Relaxed structures: LiGaCl4

In a sheet of LiGaCl4, every Ga atom was replaced by Al, Sc or In. Each began in the structure of LiGaCl4, and the atoms and the in-plane lattice relaxed within its symmetry.

A sheet of LiGaCl4, relaxed in PBE (VASP):
6
Lattice="6.2487 0 0 0 3.6063 0 0 0 15.7689" pbc="T T F"
Cl 4.098 0 6.486
Cl 1.232 1.803 6.585
Li 0 0 7.884
Ga 3.124 1.803 7.884
Cl 5.017 1.803 9.184
Cl 2.151 0 9.283

A sheet of LiAlCl4, relaxed in PBE (VASP):
6
Lattice="6.2556 0 0 0 3.5186 0 0 0 15.7521" pbc="T T F"
Cl 4.048 0 6.506
Cl 1.251 1.759 6.608
Li 0 0 7.876
Al 3.128 1.759 7.876
Cl 5.004 1.759 9.144
Cl 2.207 0 9.246

A sheet of LiScCl4, relaxed in PBE (VASP):
6
Lattice="6.4664 0 0 0 3.715 0 0 0 15.8717" pbc="T T F"
Cl 4.199 0 6.49
Cl 1.16 1.857 6.636
Li 0 0 7.936
Sc 3.233 1.857 7.936
Cl 5.307 1.857 9.236
Cl 2.267 0 9.382

A sheet of LiInCl4, relaxed in PBE (VASP):
6
Lattice="6.4607 0 0 0 3.793 0 0 0 15.9031" pbc="T T F"
Cl 4.272 0 6.477
Cl 1.156 1.897 6.617
Li 0 0 7.952
In 3.23 1.897 7.952
Cl 5.305 1.897 9.286
Cl 2.189 0 9.426

A sheet of LiAlCl4, held on the lattice of LiGaCl4, relaxed in PBE (VASP):
6
Lattice="6.2482 0 0 0 3.6066 0 0 0 15.7689" pbc="T T F"
Cl 4.042 0 6.528
Cl 1.254 1.803 6.623
Li 0 0 7.884
Al 3.124 1.803 7.884
Cl 4.994 1.803 9.146
Cl 2.206 0 9.241
